Relaxed structures: La8Te

Shear strain was applied to La8Te between [11-20] and [1-100]. The strain is the decrease of the right angle between them, in hundredths of a radian. Only the atoms relaxed in the strained cells.

La8Te (P-62m), +1.5% shear strain between [11-20] and [1-100], relaxed in PBEsol (GPAW):
{"group": "Pm", "cell": {"a": 9.52, "b": 3.828, "c": 9.583, "beta": 119.35}, "sites": [["La", "1a", 0.2716, 0, 0.9998], ["La", "1a", 0.3338, 0, 0.6658], ["La", "1a", 0.6669, 0, 0.3347], ["La", "1a", 0.73, 0, 0.7301], ["La", "1a", 0.9996, 0, 0.2706], ["La", "1b", 0.0004, 0.5, 0.6375], ["La", "1b", 0.3616, 0.5, 0.3616], ["La", "1b", 0.6367, 0.5, 0.0003], ["Te", "1b", 0.9994, 0.5, 0.9996]]}

La8Te (P-62m), +3% shear strain between [11-20] and [1-100], relaxed in PBEsol (GPAW):
{"group": "Pm", "cell": {"a": 9.458, "b": 3.828, "c": 9.583, "beta": 118.71}, "sites": [["La", "1a", 0.2724, 0, 0.9996], ["La", "1a", 0.3344, 0, 0.6651], ["La", "1a", 0.6671, 0, 0.336], ["La", "1a", 0.7308, 0, 0.731], ["La", "1a", 0.9993, 0, 0.2701], ["La", "1b", 0.0008, 0.5, 0.6374], ["La", "1b", 0.3605, 0.5, 0.3607], ["La", "1b", 0.636, 0.5, 0.0009], ["Te", "1b", 0.9987, 0.5, 0.9991]]}

La8Te (P-62m), +4.5% shear strain between [11-20] and [1-100], relaxed in PBEsol (GPAW):
{"group": "Pm", "cell": {"a": 9.396, "b": 3.828, "c": 9.585, "beta": 118.05}, "sites": [["La", "1a", 0.2731, 0, 0.9992], ["La", "1a", 0.3354, 0, 0.6644], ["La", "1a", 0.6671, 0, 0.3377], ["La", "1a", 0.7314, 0, 0.7318], ["La", "1a", 0.9986, 0, 0.2695], ["La", "1b", 0.0016, 0.5, 0.6372], ["La", "1b", 0.3594, 0.5, 0.3599], ["La", "1b", 0.6354, 0.5, 0.0019], ["Te", "1b", 0.998, 0.5, 0.9984]]}
